Hexagonal La3Rh2NiSn3 from first principles

The starting structure is a calculated one from the Open Quantum Materials Database.

How was it computed?
We optimised the atoms and lattice with plane-wave r2SCAN, keeping the symmetry. For comparison we relaxed it with the hybrid HSE06, PBEsol and the machine-learned potential MACE-MPA-0.

Computing times, on virtual CPUs of a shared Intel Xeon server
Method | k-points | One run
r2SCAN | 5×5×8 | 3.7 min on 1 CPU
PBEsol | 5×5×8 | 92 s on 1 CPU
r2SCAN (second run) | 5×5×8 | 2.2 min on 1 CPU
HSE06 | 5×5×8 | 2.9 min on 8 CPUs
MACE-MPA-0 | n/a | under 1 s on 1 CPU
One run is the wall time to compute the 9-atom cell from scratch, at fixed geometry with those k-points, plus any analysis of its bands, orbitals and charges, which differs between methods.

The properties listed below are for a state with no moment on Ni. HSE06 tends to make a metal's bands too wide and its moments too large, so a GGA is often nearer to measurement. The density of states is a broadened average over interpolated bands, and can be 20% or more from the value at the Fermi level itself.

What does the calculation predict?
Formation energy (eV/atom): r2SCAN gives −0.854, HSE06 gives −0.948, PBEsol gives −0.831, MACE-MPA-0 gives −0.826
Volume per atom (Å³): r2SCAN gives 22.64, HSE06 gives 22.44, PBEsol gives 21.88, MACE-MPA-0 gives 22.87
Bulk modulus (GPa): r2SCAN gives 96, HSE06 gives 97, PBEsol gives 101, MACE-MPA-0 gives 85
Density of states at E_F (states/eV per atom): r2SCAN gives 0.53, HSE06 gives 0.42, PBEsol gives 0.58
Shear modulus (GPa): r2SCAN gives 41, HSE06 gives 44, PBEsol gives 44, MACE-MPA-0 gives 38
Debye temperature from elasticity (K): r2SCAN gives 260, HSE06 gives 267, PBEsol gives 267, MACE-MPA-0 gives 250

It has no band gap in r2SCAN. It has none in HSE06 either.

What is known of its stability?
At 0 K, PBEsol finds no imaginary vibration at the zone centre.

Where are the atoms?
The crystal is hexagonal (P-62m). Its primitive cell in POSCAR format:
La3Rh2NiSn3
1.0
7.5555 0 0
-3.7778 6.5433 0
0 0 4.121
Ni Rh Sn La
1 2 3 3
Direct
0 0 0
0.3333 0.6667 0.5
0.6667 0.3333 0.5
0.7598 0 0.5
0.2402 0.2402 0.5
0 0.7598 0.5
0.4172 0 0
0.5828 0.5828 0
0 0.4172 0